Relaxed structures: KAlSiO4

In KAlSiO4, every Si atom was replaced by Ge or Sn. Each began in the structure of KAlSiO4, and the atoms and the lattice relaxed within its symmetry.

KAlSiO4 (I-4), relaxed in PBEsol+D3(BJ) (GPAW):
{"group": "I-4", "cell": {"a": 5.292, "c": 7.552}, "sites": [["Al", "2b", 0, 0, 0.5], ["K", "2a", 0, 0, 0], ["O", "8g", 0.0909, 0.2598, 0.6298], ["Si", "2d", 0, 0.5, 0.75]]}

KAlSiO4 (I-4), relaxed in SOGGA11 (VASP):
{"group": "I-4", "cell": {"a": 5.506, "c": 7.795}, "sites": [["Al", "2b", 0, 0, 0.5], ["K", "2a", 0, 0, 0], ["O", "8g", 0.022, 0.2596, 0.6298], ["Si", "2d", 0, 0.5, 0.75]]}

KAlSiO4 (I-4), relaxed in r2SCAN+D3(BJ)-ATM (our DFT code):
{"group": "I-4", "cell": {"a": 5.304, "c": 7.566}, "sites": [["Al", "2b", 0, 0, 0.5], ["K", "2a", 0, 0, 0], ["O", "8g", 0.0774, 0.7399, 0.6298], ["Si", "2d", 0, 0.5, 0.75]]}

KAlGeO4 (I-4), relaxed in PBEsol (our DFT code):
{"group": "I-4", "cell": {"a": 5.416, "c": 7.66}, "sites": [["Al", "2b", 0, 0, 0.5], ["Ge", "2d", 0, 0.5, 0.75], ["K", "2a", 0, 0, 0], ["O", "8g", 0.1063, 0.2504, 0.6259]]}

KAlGeO4 (I-4), relaxed in PBEsol+D3(BJ) (GPAW):
{"group": "I-4", "cell": {"a": 5.401, "c": 7.55}, "sites": [["Al", "2b", 0, 0, 0.5], ["Ge", "2d", 0, 0.5, 0.75], ["K", "2a", 0, 0, 0], ["O", "8g", 0.117, 0.7512, 0.6267]]}

KAlGeO4 (I-4), relaxed in SOGGA11 (VASP):
{"group": "I-4", "cell": {"a": 5.588, "c": 7.934}, "sites": [["Al", "2b", 0, 0, 0.5], ["Ge", "2d", 0, 0.5, 0.75], ["K", "2a", 0, 0, 0], ["O", "8g", 0.0701, 0.251, 0.6261]]}

KAlGeO4 (I-4), relaxed in r2SCAN+D3(BJ)-ATM (our DFT code):
{"group": "I-4", "cell": {"a": 5.403, "c": 7.619}, "sites": [["Al", "2b", 0, 0, 0.5], ["Ge", "2c", 0, 0.5, 0.25], ["K", "2a", 0, 0, 0], ["O", "8g", 0.1038, 0.7499, 0.3736]]}

KAlGeO4 (I-4), relaxed in HSE06 (VASP):
{"group": "I-4", "cell": {"a": 5.43, "c": 7.731}, "sites": [["Al", "2b", 0, 0, 0.5], ["Ge", "2d", 0, 0.5, 0.75], ["K", "2a", 0, 0, 0], ["O", "8g", 0.0951, 0.2512, 0.6258]]}

KAlGeO4 (I-4), relaxed in LDA (SIESTA):
{"group": "I-4", "cell": {"a": 5.383, "c": 7.354}, "sites": [["Al", "2b", 0, 0, 0.5], ["Ge", "2d", 0, 0.5, 0.75], ["K", "2a", 0, 0, 0], ["O", "8g", 0.1214, 0.7521, 0.6276]]}

KAlSnO4 (I-4), relaxed in PBEsol (our DFT code):
{"group": "I-4", "cell": {"a": 5.608, "c": 7.838}, "sites": [["Al", "2b", 0, 0, 0.5], ["K", "2a", 0, 0, 0], ["O", "8g", 0.1291, 0.7668, 0.6208], ["Sn", "2d", 0, 0.5, 0.75]]}

KAlSnO4 (I-4), relaxed in PBEsol+D3(BJ) (GPAW):
{"group": "I-4", "cell": {"a": 5.6, "c": 7.521}, "sites": [["Al", "2b", 0, 0, 0.5], ["K", "2a", 0, 0, 0], ["O", "8g", 0.1386, 0.7694, 0.6244], ["Sn", "2d", 0, 0.5, 0.75]]}

KAlSnO4 (I-4), relaxed in SOGGA11 (VASP):
{"group": "I-4", "cell": {"a": 5.802, "c": 8.244}, "sites": [["Al", "2b", 0, 0, 0.5], ["K", "2a", 0, 0, 0], ["O", "8g", 0.0941, 0.2359, 0.6202], ["Sn", "2d", 0, 0.5, 0.75]]}

KAlSnO4 (I-4), relaxed in r2SCAN+D3(BJ)-ATM (our DFT code):
{"group": "I-4", "cell": {"a": 5.613, "c": 7.708}, "sites": [["Al", "2b", 0, 0, 0.5], ["K", "2a", 0, 0, 0], ["O", "8g", 0.1284, 0.2315, 0.3776], ["Sn", "2c", 0, 0.5, 0.25]]}

KAlSnO4 (I-4), relaxed in HSE06 (VASP):
{"group": "I-4", "cell": {"a": 5.608, "c": 8.024}, "sites": [["Al", "2b", 0, 0, 0.5], ["K", "2a", 0, 0, 0], ["O", "8g", 0.1181, 0.7646, 0.6195], ["Sn", "2d", 0, 0.5, 0.75]]}

KAlSnO4 (I-4), relaxed in LDA (SIESTA) (doubtful: it relaxed to a cell whose proportions differ from the given one's by over 8%):
{"group": "I-4", "cell": {"a": 5.622, "c": 7.121}, "sites": [["Al", "2b", 0, 0, 0.5], ["K", "2a", 0, 0, 0], ["O", "8g", 0.1481, 0.7751, 0.628], ["Sn", "2d", 0, 0.5, 0.75]]}

KAlGeO4 (I-4), held on the lattice of KAlSiO4, relaxed in r2SCAN (our DFT code):
{"group": "I-4", "cell": {"a": 5.323, "c": 7.594}, "sites": [["Al", "2b", 0, 0, 0.5], ["Ge", "2d", 0, 0.5, 0.75], ["K", "2a", 0, 0, 0], ["O", "8g", 0.112, 0.2488, 0.6273]]}

KAlGeO4 (I-4), held on the lattice of KAlSiO4, relaxed in PBEsol (our DFT code):
{"group": "I-4", "cell": {"a": 5.321, "c": 7.604}, "sites": [["Al", "2b", 0, 0, 0.5], ["Ge", "2d", 0, 0.5, 0.75], ["K", "2a", 0, 0, 0], ["O", "8g", 0.1166, 0.2488, 0.6271]]}

KAlGeO4 (I-4), held on the lattice of KAlSiO4, relaxed in PBEsol+D3(BJ) (GPAW):
{"group": "I-4", "cell": {"a": 5.292, "c": 7.552}, "sites": [["Al", "2b", 0, 0, 0.5], ["Ge", "2d", 0, 0.5, 0.75], ["K", "2a", 0, 0, 0], ["O", "8g", 0.1265, 0.2467, 0.6282]]}

KAlGeO4 (I-4), held on the lattice of KAlSiO4, relaxed in SOGGA11 (VASP):
{"group": "I-4", "cell": {"a": 5.506, "c": 7.795}, "sites": [["Al", "2b", 0, 0, 0.5], ["Ge", "2d", 0, 0.5, 0.75], ["K", "2a", 0, 0, 0], ["O", "8g", 0.0845, 0.7498, 0.6264]]}

KAlGeO4 (I-4), held on the lattice of KAlSiO4, relaxed in r2SCAN+D3(BJ)-ATM (our DFT code):
{"group": "I-4", "cell": {"a": 5.304, "c": 7.566}, "sites": [["Al", "2b", 0, 0, 0.5], ["Ge", "2d", 0, 0.5, 0.75], ["K", "2a", 0, 0, 0], ["O", "8g", 0.1145, 0.2483, 0.6276]]}

KAlGeO4 (I-4), held on the lattice of KAlSiO4, relaxed in HSE06 (VASP):
{"group": "I-4", "cell": {"a": 5.339, "c": 7.619}, "sites": [["Al", "2b", 0, 0, 0.5], ["Ge", "2d", 0, 0.5, 0.75], ["K", "2a", 0, 0, 0], ["O", "8g", 0.1074, 0.2498, 0.6267]]}

KAlGeO4 (I-4), held on the lattice of KAlSiO4, relaxed in LDA (SIESTA):
{"group": "I-4", "cell": {"a": 5.265, "c": 7.481}, "sites": [["Al", "2b", 0, 0, 0.5], ["Ge", "2d", 0, 0.5, 0.75], ["K", "2a", 0, 0, 0], ["O", "8g", 0.1278, 0.2462, 0.6287]]}
